Relaxed structures: PtTe5

The outermost plane of Te on both faces of a (100) film of PtTe5 was replaced by S or Se. The film has 12 atoms in its cell. They relaxed, at the in-plane lattice that an earlier step gave it.

A (100) film of PtTe5, about 10 Å thick, relaxed in PBEsol:
12
Lattice="4.1098 0 0 0 8.0862 0 0 0 21.0569" pbc="T T F"
Te 2.055 0.381 6.438
Te 0 5.716 6.509
Te 2.055 3.966 7.77
Pt 0 7.87 8.05
Te 0 2.143 9.252
Te 2.055 6.905 9.554
Te 2.055 0.978 11.503
Te 0 5.739 11.805
Pt 0 0.013 13.007
Te 2.055 3.917 13.287
Te 0 2.167 14.548
Te 2.055 7.502 14.619

A (100) film of PtTe5, about 10 Å thick, with S for the outermost Te, relaxed in PBEsol:
12
Lattice="4.1098 0 0 0 8.0862 0 0 0 21.1819" pbc="T T F"
S 2.055 0.075 7.033
S 0 5.508 7.089
Te 2.055 3.986 7.848
Pt 0 7.597 8.187
Te 0 2.018 9.115
Te 2.055 6.789 9.733
Te 2.055 1.094 11.449
Te 0 5.865 12.067
Pt 0 0.285 12.995
Te 2.055 3.896 13.334
S 0 2.374 14.093
S 2.055 7.808 14.149

A (100) film of PtTe5, about 10 Å thick, with Se for the outermost Te, relaxed in PBEsol:
12
Lattice="4.1098 0 0 0 8.0862 0 0 0 21.1819" pbc="T T F"
Se 2.055 0.236 6.832
Se 0 5.601 6.872
Te 2.055 3.96 7.797
Pt 0 7.704 8.184
Te 0 2.073 9.183
Te 2.055 6.828 9.687
Te 2.055 1.054 11.495
Te 0 5.809 11.999
Pt 0 0.178 12.998
Te 2.055 3.923 13.385
Se 0 2.281 14.31
Se 2.055 7.646 14.35
